Tetragonal TiMo3Co8 from first principles

This crystal was built from TiNb3Co8 (P-4m2; itself made from NbCo2 by substitution) by replacing Nb by Mo.

How was it computed?
Structure relaxed by PBEsol in the program VASP. Relaxed separately: the machine-learned potential MACE-MPA-0.

Computing times, on virtual CPUs of a shared server
Method | k-points | One run
PBEsol (VASP) | 6×6×5 | 3 min on 4 CPUs
MACE-MPA-0 | n/a | under 1 s on 1 CPU
One run is the wall time to compute the 12-atom cell from scratch, at fixed geometry with those k-points, plus any analysis of its bands, orbitals and charges, which differs between methods.

The density of states is a broadened average over interpolated bands, and can be 20% or more from the value at the Fermi level itself. Bulk TiMo3Co8 was computed with parallel spins. At its relaxed geometry under PBEsol, one antiparallel start ends within 15 meV per magnetic atom, so the true order is left open.

Where are the atoms?
The crystal is tetragonal, P-4m2 (No. 115), with a = 4.623 Å, c = 6.529 Å. Its sites are Ti 1c (1/2, 1/2, 1/2); Co 4j (0, 0.250, 0.376), 4k (0.249, 1/2, 0.126); Mo 1a (0, 0, 0), 2g (1/2, 0, 0.238).

What is known of its stability?
At 0 K, MACE-MPA-0 finds no imaginary vibration in a supercell of 48 atoms.

What does the calculation predict?
Property | PBEsol | MACE-MPA-0
Formation energy (eV/atom) | −0.081 | −0.034
Spin moment per atom (μB) | 0.30 | n/a
Volume per atom (Å³) | 11.63 | 12.19
Bulk modulus (GPa) | n/a | 181
Density of states within 0.4 eV of E_F (states/eV per atom) | 1.59 | n/a

It has no band gap in PBEsol, and the states at the Fermi level are mainly Co d.